Relaxed structures: SrSn5Te6

Films of SrSn5Te6 with (010) faces were cut to different thicknesses. Each has the bulk's composition, and bare surfaces. Indices refer to the conventional cell of the ordered crystal (C2/m). On the cubic axes of the simpler crystal in which Sr and Sn aren't told apart, (010) is of the type {110}. The in-plane lattice was held at the bulk's, and all atoms relaxed.

SrSn5Te6 (C2/m), relaxed in r2SCAN:
{"group": "C2/m", "cell": {"a": 7.899, "b": 13.673, "c": 7.894, "beta": 109.46}, "sites": [["Sn", "2d", 0, 0.5, 0.5], ["Sn", "4g", 0, 0.333, 0], ["Sn", "4h", 0, 0.1643, 0.5], ["Sr", "2a", 0, 0, 0], ["Te", "4i", 0.2427, 0.5, 0.2522], ["Te", "8j", 0.2447, 0.3292, 0.7453]]}

The (010) surface of SrSn5Te6 (C2/m), 6.7 Å film, relaxed in r2SCAN:
12
Lattice="7.8938 0.0005 0 -2.6322 7.4481 0 0 0 17.6151" pbc="T T F"
Te 5.184 1.752 6.563
Te 0.078 5.697 6.563
Sn 0 0 6.732
Sn 2.631 3.724 6.733
Sn 3.947 0 8.808
Te 1.366 1.825 8.808
Sr -1.316 3.724 8.808
Te 3.896 5.623 8.808
Sn 0 0 10.883
Sn 2.631 3.724 10.882
Te 5.184 1.752 11.052
Te 0.078 5.697 11.052

The (010) surface of SrSn5Te6 (C2/m), 6.7 Å film, relaxed in PBEsol:
12
Lattice="7.7914 0.0001 0 -2.5983 7.3477 0 0 0 17.6151" pbc="T T F"
Te 5.107 1.714 6.587
Te 0.086 5.634 6.587
Sn 0 0 6.732
Sn 2.597 3.674 6.733
Sn 3.896 0 8.808
Te 1.356 1.796 8.808
Sr -1.299 3.674 8.808
Te 3.837 5.552 8.808
Sn 0 0 10.883
Sn 2.597 3.674 10.883
Te 5.107 1.714 11.028
Te 0.086 5.634 11.028

The (010) surface of SrSn5Te6 (C2/m), 13.5 Å film, relaxed in r2SCAN:
24
Lattice="7.8938 0.0005 0 -2.6322 7.4481 0 0 0 24.3628" pbc="T T F"
Te 5.207 1.773 6.342
Te 0.055 5.676 6.342
Sn 2.631 3.724 6.642
Sn 0 0 6.661
Sn 3.947 0 8.276
Sr -1.316 3.724 8.546
Te 1.352 1.853 8.621
Te 3.91 5.596 8.621
Te 5.263 1.891 11.143
Te -0.002 5.558 11.143
Sn 0 0 11.226
Sn 2.631 3.724 11.211
Sn -1.316 3.724 13.137
Sn 3.947 0 13.152
Te 1.314 1.834 13.22
Te 3.947 5.615 13.22
Te 5.226 1.872 15.742
Te 0.036 5.577 15.742
Sr 0 0 15.816
Sn 2.631 3.724 16.087
Sn 3.947 0 17.721
Sn -1.316 3.724 17.702
Te 1.371 1.952 18.021
Te 3.891 5.497 18.021

The (010) surface of SrSn5Te6 (C2/m), 13.5 Å film, relaxed in PBEsol:
24
Lattice="7.7914 0.0001 0 -2.5983 7.3477 0 0 0 24.3628" pbc="T T F"
Te 5.131 1.748 6.44
Te 0.062 5.6 6.44
Sn 0 0 6.813
Sn 2.597 3.674 6.827
Sn 3.896 0 8.425
Sr -1.299 3.674 8.611
Te 1.328 1.805 8.807
Te 3.865 5.543 8.807
Te 5.177 1.829 11.095
Te 0.016 5.519 11.095
Sn 2.597 3.674 11.207
Sn 0 0 11.271
Sn -1.299 3.674 13.091
Sn 3.896 0 13.156
Te 1.315 1.845 13.268
Te 3.878 5.503 13.268
Te 5.165 1.869 15.556
Te 0.029 5.479 15.556
Sr 0 0 15.752
Sn 2.597 3.674 15.938
Sn 3.896 0 17.535
Sn -1.299 3.674 17.55
Te 1.361 1.926 17.923
Te 3.832 5.422 17.923

The (010) surface of SrSn5Te6 (C2/m), 20.2 Å film, relaxed in r2SCAN:
36
Lattice="7.8938 0.0005 0 -2.6322 7.4481 0 0 0 31.1105" pbc="T T F"
Te 5.203 1.778 6.333
Te 0.059 5.671 6.333
Sn 0 0 6.625
Sn 2.631 3.724 6.632
Sn 3.947 0 8.293
Te 1.349 1.833 8.609
Sr -1.316 3.724 8.562
Te 3.913 5.616 8.609
Sn 0 0 11.105
Te 5.283 1.864 11.073
Sn 2.631 3.724 11.067
Te -0.021 5.584 11.073
Sn -1.316 3.724 13.13
Te 1.344 1.888 13.187
Te 3.918 5.561 13.187
Sn 3.947 0 13.307
Sr 0 0 15.555
Te 5.185 1.888 15.555
Sn 2.631 3.724 15.555
Te 0.077 5.561 15.555
Sn 3.947 0 17.804
Te 1.344 1.888 17.924
Te 3.918 5.561 17.924
Sn -1.316 3.724 17.981
Sn 0 0 20.005
Te 5.283 1.864 20.038
Sn 2.631 3.724 20.044
Te -0.021 5.584 20.038
Te 1.349 1.833 22.501
Sr -1.316 3.724 22.548
Te 3.913 5.616 22.501
Sn 3.947 0 22.817
Sn 0 0 24.486
Sn 2.631 3.724 24.479
Te 5.203 1.778 24.778
Te 0.059 5.671 24.778

The (010) surface of SrSn5Te6 (C2/m), 20.2 Å film, relaxed in PBEsol:
36
Lattice="7.7914 0.0001 0 -2.5983 7.3477 0 0 0 31.1105" pbc="T T F"
Te 5.132 1.749 6.485
Te 0.061 5.599 6.485
Sn 0 0 6.793
Sn 2.597 3.674 6.808
Sn 3.896 0 8.499
Sr -1.299 3.674 8.679
Te 1.332 1.801 8.791
Te 3.861 5.547 8.791
Te 5.188 1.805 11.12
Sn 2.597 3.674 11.112
Te 0.005 5.543 11.12
Sn 0 0 11.166
Te 1.328 1.868 13.24
Sn -1.299 3.674 13.208
Te 3.865 5.479 13.24
Sn 3.896 0 13.328
Sr 0 0 15.555
Te 5.149 1.904 15.555
Sn 2.597 3.674 15.555
Te 0.044 5.443 15.555
Sn 3.896 0 17.782
Te 1.328 1.868 17.871
Sn -1.299 3.674 17.902
Te 3.865 5.479 17.871
Sn 0 0 19.944
Te 5.188 1.805 19.99
Sn 2.597 3.674 19.999
Te 0.005 5.543 19.99
Te 1.332 1.801 22.319
Te 3.861 5.547 22.319
Sr -1.299 3.674 22.432
Sn 3.896 0 22.611
Sn 0 0 24.318
Sn 2.597 3.674 24.303
Te 5.132 1.749 24.625
Te 0.061 5.599 24.625
